Crystal record: Mg3NCl3 (Pm-3m)

The starting structure is that of Mg3NF3 (Pm-3m), with F replaced by Cl.

Method
PBEsol: plane-wave DFT (Quantum ESPRESSO), gave the structure
PET-OMat-S: machine-learned potential, relaxed for itself
r2SCAN: meta-GGA DFT (VASP), at the PBEsol geometry

Computing times, on virtual CPUs of a shared server
Method | k-points | One run
PBEsol (Quantum ESPRESSO) | 7×7×7 | 2.1 min on 1 CPU
r2SCAN (VASP) | 7×7×7 | not given
PET-OMat-S | n/a | under 1 s on 1 CPU
One run is the wall time to compute the 7-atom cell from scratch, at fixed geometry with those k-points, plus any analysis of its bands, orbitals and charges, which differs between methods.

A machine-learned potential finds that this structure, once disturbed, distorts and gains at least 188 meV per atom.

Structure
The crystal is cubic (Pm-3m). Its primitive cell in JSON:
{"lattice_angstrom": [[4.8713, 0.0, 0.0], [0.0, 4.8713, 0.0], [0.0, 0.0, 4.8713]], "species": ["N", "Mg", "Mg", "Mg", "Cl", "Cl", "Cl"], "fractional": [[0.5, 0.5, 0.5], [0.5, 0.0, 0.5], [0.5, 0.5, 0.0], [0.0, 0.5, 0.5], [0.0, 0.5, 0.0], [0.0, 0.0, 0.5], [0.5, 0.0, 0.0]]}

Mg has 4 Cl at 2.44 and 2 N at 2.44 Å.

Stability
At 0 K, PET-OMat-S finds it unstable, with imaginary vibration at the zone centre (down to 163i cm⁻¹).

Properties
Property | PBEsol | PET-OMat-S | r2SCAN
Band gap (eV) | 2.44 | n/a | 3.16
Formation energy (eV/atom) | −1.278 | −1.305 | n/a
Volume per atom (Å³) | 16.51 | 17.11 | n/a
Bulk modulus (GPa) | n/a | 69 | n/a
Harmonic-mean electron mass (m_e) | 0.244 | n/a | 0.273

In PBEsol the gap is direct; the valence edge is mainly N p; the conduction edge is mainly Mg s and Cl s.